Relaxed structures: AgI

Hydrostatic pressure was applied to AgI. The atoms and the lattice relaxed at each pressure.

AgI (P63mc), relaxed in r2SCAN (VASP):
{"group": "P6_3mc", "cell": {"a": 4.646, "c": 7.592}, "sites": [["Ag", "2b", "1/3", "2/3", 0.0024], ["I", "2b", "1/3", "2/3", 0.3775]]}

AgI (P63mc), relaxed in PBEsol+D3 (SIESTA):
{"group": "P6_3mc", "cell": {"a": 4.557, "c": 7.178}, "sites": [["Ag", "2b", "1/3", "2/3", 0.9966], ["I", "2b", "1/3", "2/3", 0.3833]]}

AgI (P63mc), at 1 GPa, relaxed in PBEsol (VASP):
{"group": "P6_3mc", "cell": {"a": 4.516, "c": 7.388}, "sites": [["Ag", "2b", "1/3", "2/3", 0.0026], ["I", "2b", "1/3", "2/3", 0.3773]]}

AgI (P63mc), at 1 GPa, relaxed in PBE (Quantum ESPRESSO):
{"group": "P6_3mc", "cell": {"a": 4.627, "c": 7.58}, "sites": [["Ag", "2b", "1/3", "2/3", 0.0028], ["I", "2b", "1/3", "2/3", 0.3771]]}

AgI (P63mc), at 1 GPa, relaxed in r2SCAN (VASP):
{"group": "P6_3mc", "cell": {"a": 4.594, "c": 7.524}, "sites": [["Ag", "2b", "1/3", "2/3", 0.0029], ["I", "2b", "1/3", "2/3", 0.377]]}

AgI (P63mc), at 1 GPa, relaxed in PBEsol+D3 (SIESTA):
{"group": "P6_3mc", "cell": {"a": 4.537, "c": 7.077}, "sites": [["Ag", "2b", "1/3", "2/3", 0.9949], ["I", "2b", "1/3", "2/3", 0.385]]}

AgI (P63mc), at 2 GPa, relaxed in PBEsol (VASP):
{"group": "P6_3mc", "cell": {"a": 4.476, "c": 7.34}, "sites": [["Ag", "2b", "1/3", "2/3", 0.003], ["I", "2b", "1/3", "2/3", 0.3769]]}

AgI (P63mc), at 2 GPa, relaxed in PBE (Quantum ESPRESSO):
{"group": "P6_3mc", "cell": {"a": 4.577, "c": 7.512}, "sites": [["Ag", "2b", "1/3", "2/3", 0.0031], ["I", "2b", "1/3", "2/3", 0.3768]]}

AgI (P63mc), at 2 GPa, relaxed in r2SCAN (VASP):
{"group": "P6_3mc", "cell": {"a": 4.547, "c": 7.473}, "sites": [["Ag", "2b", "1/3", "2/3", 0.0034], ["I", "2b", "1/3", "2/3", 0.3765]]}

AgI (P63mc), at 2 GPa, relaxed in PBEsol+D3 (SIESTA):
{"group": "P6_3mc", "cell": {"a": 4.539, "c": 6.921}, "sites": [["Ag", "2b", "1/3", "2/3", 0.9909], ["I", "2b", "1/3", "2/3", 0.389]]}

AgI (P63mc), at 4 GPa, relaxed in PBEsol (VASP):
{"group": "P6_3mc", "cell": {"a": 4.406, "c": 7.275}, "sites": [["Ag", "2b", "1/3", "2/3", 0.0041], ["I", "2b", "1/3", "2/3", 0.3758]]}

AgI (P63mc), at 4 GPa, relaxed in PBE (Quantum ESPRESSO):
{"group": "P6_3mc", "cell": {"a": 4.493, "c": 7.424}, "sites": [["Ag", "2b", "1/3", "2/3", 0.0043], ["I", "2b", "1/3", "2/3", 0.3756]]}

AgI (P63mc), at 4 GPa, relaxed in r2SCAN (VASP):
{"group": "P6_3mc", "cell": {"a": 4.46, "c": 7.419}, "sites": [["Ag", "2b", "1/3", "2/3", 0.0054], ["I", "2b", "1/3", "2/3", 0.3745]]}
